Relaxed structures: ZrRe2

In ZrRe2, every Zr atom was replaced by Sc, Y or Hf. Each began in the structure of ZrRe2, and the atoms and the lattice relaxed within its symmetry.

ScRe2 (P63/mmc), relaxed in PBE (VASP):
{"group": "P6_3/mmc", "cell": {"a": 5.288, "c": 8.584}, "sites": [["Re", "2a", 0, 0, 0], ["Re", "6h", 0.172, 0.3439, 0.75], ["Sc", "4f", "1/3", "2/3", 0.0626]]}

ScRe2 (P63/mmc), relaxed in r2SCAN (VASP):
{"group": "P6_3/mmc", "cell": {"a": 5.266, "c": 8.562}, "sites": [["Re", "2a", 0, 0, 0], ["Re", "6h", 0.1719, 0.3438, 0.75], ["Sc", "4f", "1/3", "2/3", 0.0622]]}

YRe2 (P63/mmc), relaxed in r2SCAN (VASP):
{"group": "P6_3/mmc", "cell": {"a": 5.401, "c": 8.81}, "sites": [["Re", "2a", 0, 0, 0], ["Re", "6h", 0.1708, 0.3416, 0.75], ["Y", "4f", "1/3", "2/3", 0.0623]]}

HfRe2 (P63/mmc), relaxed in PBE (VASP):
{"group": "P6_3/mmc", "cell": {"a": 5.268, "c": 8.629}, "sites": [["Hf", "4f", "1/3", "2/3", 0.0618], ["Re", "2a", 0, 0, 0], ["Re", "6h", 0.1722, 0.3443, 0.75]]}

YRe2 (P63/mmc), held on the lattice of ZrRe2, relaxed in PBE (VASP):
{"group": "P6_3/mmc", "cell": {"a": 5.292, "c": 8.671}, "sites": [["Re", "2a", 0, 0, 0], ["Re", "6h", 0.1708, 0.3417, 0.75], ["Y", "4f", "1/3", "2/3", 0.0623]]}

YRe2 (P63/mmc), held on the lattice of ZrRe2, relaxed in r2SCAN (VASP):
{"group": "P6_3/mmc", "cell": {"a": 5.271, "c": 8.648}, "sites": [["Re", "2a", 0, 0, 0], ["Re", "6h", 0.1708, 0.3415, 0.75], ["Y", "4f", "1/3", "2/3", 0.0621]]}
